Relaxed structures: MnO

Films of MnO with (001) faces were cut to different thicknesses. Each has the bulk's composition, and bare surfaces. The in-plane lattice was held at the bulk's, and all atoms relaxed.

The (001) surface of MnO (Fm-3m), 4.3 Å film, spin-polarized, not the ground state, relaxed in PBEsol (VASP):
4
Lattice="3.0702 0 0 0 3.0702 0 0 0 15.1697" pbc="T T F"
O 0 0 6.472
Mn 1.535 1.535 6.502
Mn 0 0 8.668
O 1.535 1.535 8.697

The (001) surface of MnO (Fm-3m), 8.7 Å film, spin-polarized, not the ground state, relaxed in PBEsol (VASP):
8
Lattice="3.0702 0 0 0 3.0702 0 0 0 19.5092" pbc="T T F"
O 0 0 6.392
Mn 1.535 1.535 6.425
Mn 0 0 8.631
O 1.535 1.535 8.622
O 0 0 10.888
Mn 1.535 1.535 10.878
Mn 0 0 13.084
O 1.535 1.535 13.117

The (001) surface of MnO (Fm-3m), 13.0 Å film, spin-polarized, not the ground state, relaxed in PBEsol (VASP):
12
Lattice="3.0702 0 0 0 3.0702 0 0 0 23.8487" pbc="T T F"
O 0 0 6.383
Mn 1.535 1.535 6.404
Mn 0 0 8.592
O 1.535 1.535 8.598
O 0 0 10.814
Mn 1.535 1.535 10.818
Mn 0 0 13.031
O 1.535 1.535 13.034
O 0 0 15.25
Mn 1.535 1.535 15.257
Mn 0 0 17.445
O 1.535 1.535 17.466

The (001) surface of MnO (Fm-3m), 17.4 Å film, spin-polarized, not the ground state, relaxed in PBEsol (VASP):
16
Lattice="3.0702 0 0 0 3.0702 0 0 0 28.1882" pbc="T T F"
O 0 0 6.474
Mn 1.535 1.535 6.492
Mn 0 0 8.67
O 1.535 1.535 8.686
O 0 0 10.884
Mn 1.535 1.535 10.859
Mn 0 0 13.015
O 1.535 1.535 13.039
O 0 0 15.15
Mn 1.535 1.535 15.173
Mn 0 0 17.33
O 1.535 1.535 17.304
O 0 0 19.502
Mn 1.535 1.535 19.518
Mn 0 0 21.697
O 1.535 1.535 21.714
